Relaxed structures: Ga3Sc2AlN6

In Ga3Sc2AlN6, a fraction x of the N atoms was replaced by P. Every composition used one cell of 12 atoms with 6 of these sites, and the atoms and the lattice relaxed.

Ga3Sc2AlP3N3 (Cm), relaxed in RPBE (GPAW):
{"group": "Cm", "cell": {"a": 6.599, "b": 10.928, "c": 5.659, "beta": 92.12}, "sites": [["Al", "2a", 0.2097, 0.5, 0.4733], ["Ga", "2a", 0.3856, 0, 0.0046], ["Ga", "4b", 0.3161, 0.3567, 0.9715], ["N", "2a", 0.1841, 0.5, 0.1264], ["N", "4b", 0.3164, 0.3517, 0.6117], ["P", "2a", 0.3637, 0, 0.5857], ["P", "4b", 0.166, 0.1697, 0.1047], ["Sc", "4b", 0.1299, 0.1926, 0.5771]]}
